Relaxed structures: CaF2

Films of CaF2 with (111) faces were cut to different thicknesses. Each has the bulk's composition, and bare surfaces. The in-plane lattice was held at the bulk's, and all atoms relaxed.

The (111) surface of CaF2 (Fm-3m), 9.4 Å film, relaxed in r2SCAN:
9
Lattice="3.846 0 0 -1.923 3.3307 0 0 0 20.851" pbc="T T F"
F 0 0 6.498
Ca 1.923 1.11 7.295
F 0 2.22 8.085
F 1.923 1.11 9.634
Ca 0 2.22 10.426
F 0 0 11.217
F 0 2.22 12.766
Ca 0 0 13.556
F 1.923 1.11 14.353

The (111) surface of CaF2 (Fm-3m), 12.6 Å film, relaxed in r2SCAN:
12
Lattice="3.846 0 0 -1.923 3.3307 0 0 0 23.9914" pbc="T T F"
F 0 0 6.497
Ca 1.923 1.11 7.295
F 0 2.22 8.085
F 1.923 1.11 9.632
Ca 0 2.22 10.424
F 0 0 11.209
F 0 2.22 12.782
Ca 0 0 13.568
F 1.923 1.11 14.359
F 0 0 15.907
Ca 1.923 1.11 16.697
F 0 2.22 17.494

The (111) surface of CaF2 (Fm-3m), 15.7 Å film, relaxed in r2SCAN:
15
Lattice="3.846 0 0 -1.923 3.3307 0 0 0 27.1318" pbc="T T F"
F 0 0 6.496
Ca 1.923 1.11 7.294
F 0 2.22 8.083
F 1.923 1.11 9.632
Ca 0 2.22 10.423
F 0 0 11.208
F 0 2.22 12.78
Ca 0 0 13.566
F 1.923 1.11 14.352
F 0 0 15.923
Ca 1.923 1.11 16.709
F 0 2.22 17.5
F 1.923 1.11 19.049
Ca 0 2.22 19.838
F 0 0 20.636

The (111) surface of CaF2 (Fm-3m), 18.8 Å film, relaxed in r2SCAN:
18
Lattice="3.846 0 0 -1.923 3.3307 0 0 0 30.2722" pbc="T T F"
F 0 0 6.497
Ca 1.923 1.11 7.294
F 0 2.22 8.084
F 1.923 1.11 9.632
Ca 0 2.22 10.423
F 0 0 11.209
F 0 2.22 12.781
Ca 0 0 13.566
F 1.923 1.11 14.351
F 0 0 15.921
Ca 1.923 1.11 16.707
F 0 2.22 17.491
F 1.923 1.11 19.064
Ca 0 2.22 19.849
F 0 0 20.641
F 0 2.22 22.189
Ca 0 0 22.978
F 1.923 1.11 23.776
